Trigonal Rb2AuH from first principles

Rb2AuH was built from Cs2AuH (R-3m) by replacing Cs by Rb.

HSE06: hybrid DFT (VASP), gave the structure
r2SCAN: meta-GGA DFT (VASP), relaxed for itself
WC+SOC: plane-wave DFT with the Wu-Cohen GGA (GPAW), at the HSE06 geometry
PET-MAD-S 1.6: machine-learned potential, relaxed for itself

Computing times, on virtual CPUs of a shared Intel Xeon server
Method | k-points | One run
HSE06 (VASP) | 5×5×5 | not given
r2SCAN (VASP) | 7×7×7 | not given
WC+SOC (GPAW) | 7×7×7 | 3.6 min on 2 CPUs
MS1 (VASP) | 7×7×7 | not given
rSCAN (GPAW) | 7×7×7 | 9.2 min on 2 CPUs
DD-PBE0 (VASP) | 4×4×4 | not given
PET-MAD-S 1.6 | n/a | under 1 s on 1 CPU
One run is the wall time to compute the 4-atom cell from scratch, at fixed geometry with those k-points, plus any analysis of its bands, orbitals and charges, which differs between methods. One run of DD-PBE0 (VASP) leaves out the run for its permittivity. Semilocal runs correct the energies, forces and stresses of HSE06 (VASP) for a coarse k-mesh, and a single run's time leaves them out.

Band gap (eV): HSE06 gives 2.93, r2SCAN gives 2.53, WC+SOC gives 2.10
Formation energy (eV/atom): HSE06 gives −0.165, r2SCAN gives −0.242, PET-MAD-S 1.6 gives −0.201
Volume per atom (Å³): HSE06 gives 35.80, r2SCAN gives 34.26, PET-MAD-S 1.6 gives 33.53
Bulk modulus (GPa): PET-MAD-S 1.6 gives 12
Harmonic-mean hole mass (m_e): r2SCAN gives 0.81
Shear modulus (GPa): PET-MAD-S 1.6 gives 8
Debye temperature from elasticity (K): PET-MAD-S 1.6 gives 133
Highest TO phonon at Γ (cm⁻¹): PET-MAD-S 1.6 gives 530

In HSE06 the gap is direct. Local-orbital WC in the program SIESTA disagrees on the harmonic-mean hole mass, giving 0.53 m_e. The hybrid DD-PBE0 in the program VASP disagrees on the band gap, giving 3.74 eV.

At 0 K, PBEsol in the program Quantum ESPRESSO finds no imaginary vibration at the zone centre.

The crystal is trigonal (R-3m). Its primitive cell in POSCAR format:
Rb2AuH
1.0
2.2958 3.9764 0
-2.2958 3.9764 0
0 -2.6509 7.8428
H Rb Au
1 2 1
Direct
0.5 0.5 0.5
0.2377 0.2377 0.713
0.7623 0.7623 0.287
0 0 0